Relaxed structures: Ti2Fe3Sb2

One point defect at a time was put into Ti2Fe3Sb2: F interstitial; H interstitial. The perfect cell has 28 atoms. Its lattice was held, and the atoms relaxed.

Ti2Fe3Sb2 (R3m), relaxed in PBEsol:
{"group": "R3m", "cell": {"a": 4.17, "c": 20.245}, "sites": [["Fe", "3a", 0, 0, 0.1248], ["Fe", "3a", 0, 0, 0.6183], ["Fe", "3a", 0, 0, 0.8725], ["Sb", "3a", 0, 0, 0.2519], ["Sb", "3a", 0, 0, 0.7434], ["Ti", "3a", 0, 0, 0.493], ["Ti", "3a", 0, 0, 0.9999]]}

A neutral H interstitial in Ti2Fe3Sb2 (R3m), 28-atom cell, spin-polarized, relaxed in r2SCAN (doubtful: the run may have ended in a false, metastable or unconverged electronic or spin state):
29
Lattice="-4.1887 -2.4183 6.7905 4.1887 -2.4183 6.7905 0 4.8367 6.7905" pbc="T T T"
Fe -0.028 -0.016 2.572
Ti -2.104 -1.215 3.504
Ti 2.051 -1.231 3.54
Ti -0.04 2.392 3.54
H -3.083 -1.78 5.176
Sb -0.049 -0.028 5.197
Ti 2.022 1.167 6.77
Fe -0.045 -0.026 7.724
Sb -2.149 -1.24 8.402
Sb 2.066 -1.24 8.414
Sb -0.041 2.409 8.414
Fe -0.039 -2.434 9.344
Fe -2.127 1.183 9.344
Fe 2.05 1.184 9.329
Ti -0.02 -0.011 10.272
Fe -2.158 -1.246 10.984
Fe 2.048 -1.232 11.001
Fe -0.043 2.39 11.001
Sb -0.097 -2.341 11.983
Sb -2.075 1.087 11.983
Sb 2.055 1.187 11.974
Ti 2.047 -1.231 13.529
Ti -0.042 2.388 13.529
Ti 4.137 2.389 13.551
Fe -0.045 -2.428 14.516
Fe -2.125 1.176 14.516
Fe 2.048 1.182 14.514
Sb -0.04 -0.023 15.274
Fe 0.014 0.008 17.885

A neutral H interstitial in Ti2Fe3Sb2 (R3m), 28-atom cell, spin-polarized, relaxed in PBEsol (doubtful):
29
Lattice="-4.1704 -2.4078 6.7483 4.1704 -2.4078 6.7483 0 4.8156 6.7483" pbc="T T T"
Fe -0.04 -0.023 2.547
Ti -2.093 -1.208 3.447
Ti 2.055 -1.232 3.482
Ti -0.039 2.395 3.482
Sb -0.057 -0.033 5.149
H -3.036 -1.753 5.17
Ti 1.995 1.152 6.75
Fe -0.072 -0.042 7.665
Sb -2.135 -1.233 8.348
Sb 2.032 -1.222 8.361
Sb -0.042 2.371 8.361
Fe -0.044 -2.434 9.303
Fe -2.13 1.179 9.303
Fe 2.041 1.178 9.296
Ti -0.025 -0.015 10.178
Fe -2.151 -1.242 10.914
Fe 2.038 -1.221 10.934
Fe -0.038 2.375 10.934
Sb -0.094 -2.321 11.917
Sb -2.057 1.079 11.917
Sb 2.064 1.191 11.904
Ti 2.038 -1.225 13.458
Ti -0.042 2.378 13.458
Ti 4.129 2.384 13.491
Fe -0.05 -2.429 14.441
Fe -2.128 1.171 14.441
Fe 2.046 1.181 14.446
Sb -0.045 -0.026 15.139
Fe 0.05 0.029 17.755
